Na5VF9 (Pmc21)

The starting structure is that of Tl5TiF9 (Pmc21), with Ti replaced by V, and Tl replaced by Na.

Method
VASP relaxed the atoms and the lattice in PBE+U, with PBE PAW potentials (F, Na_pv, V_pv), a 520 eV cutoff, Gaussian smearing of 0.05 eV, U = 3.25 eV on V d and 3×2×4 k-points along the computed cell's own vectors. r2SCAN was run once at that geometry, with no U, from the same starting spins. The spins are collinear and spin–orbit coupling is left out, so no moment has an orbital part. An atom's moment is the part within a sphere round it, so the atoms' moments needn't add up to the cell's. In a test, such moments on V to Ni lay typically 0.2 to 0.4 μB from measured ordered moments. In a test, a search of spin orders like the one below ended with antiparallel spins for three in four known antiferromagnets, and with parallel ones for seven in eight ferromagnets.

Computing times, on virtual CPUs of a shared Intel Xeon server
Method | k-points | Work | Runs | Total CPU time
PBE+U (VASP) | 3×2×4 | 1 cell of 30 atoms, relaxed | 4 | 2.2 h
r2SCAN (VASP) | 3×2×4 | 1 cell of 30 atoms, fixed geometry | 1 | 94 min
A total includes any relaxation, mostly from another method's geometry, and further runs for band edges, spin states, other properties or references, whose cells and meshes can differ.

The atoms moved far, or the cell changed much in shape, as it relaxed. So its bonds may not be those of the starting structure. The PBE+U formation energy is against the pure elements, each relaxed by the same method but with no U on V. It includes the fitted corrections of Wang et al. (2021) that the Materials Project uses: −0.462 eV for each F and −1.700 eV for each V. In a test on known compounds, such values lay typically 0.05 eV per atom from measured enthalpies, and over 0.18 in one case of ten. It doesn't show whether the crystal is stable against other compounds.

Results
Property | Method and value
Net spin moment of the 30-atom cell | PBE+U gives 2.00 μB, r2SCAN gives 2.00 μB
Formation energy | PBE+U gives −3.024 eV/atom
Volume | PBE+U gives 13.79 Å³ per atom

In PBE+U the state given has parallel spins, and a gap at the computed k-points. Its spins started with sizes of 3 μB on V. The crystal was first relaxed from a start with parallel spins, and one other pattern of signs was then tried at that geometry. The first state is the one given. The other had antiparallel spins that cancel, and lay within 1 meV per atom of V of it, above or below. So small a difference leaves the true order open. The relaxation kept the symmetry of the atoms and their starting spins. Any distortions of under 0.02 Å were then averaged out.

Structure
The crystal is orthorhombic, Pmc21 (No. 26), with a = 7.005 Å, b = 10.221 Å, c = 5.778 Å. These and the sites are of the conventional cell, and the computed one has 30 atoms.

Element | Site | Position | Spin moment in PBE+U (μB) | Spin moment in r2SCAN (μB)
F | 2a | 0, 0.1312, 0.2568 | 0.01 | 0.01
F | 4c | 0.1872, 0.3491, 0.1480 | −0.01 | −0.01
F | 2b | 1/2, 0.0539, 0.1533 | 0.00 | 0.00
F | 2b | 1/2, 0.5437, 0.3390 | 0.00 | 0.00
F | 4c | 0.1846, 0.1463, 0.8489 | −0.01 | −0.01
F | 2a | 0, 0.6328, 0.2434 | 0.01 | 0.01
F | 2b | 1/2, 0.2450, 0.5366 | 0.00 | 0.00
Na | 4c | 0.2943, 0.5798, 0.0371 | 0.00 | 0.00
Na | 2b | 1/2, 0.2432, 0.9483 | 0.00 | 0.00
Na | 4c | 0.2944, 0.0794, 0.4571 | 0.00 | 0.00
V | 2a | 0, 0.2486, 0.9997 | 0.98 | 0.97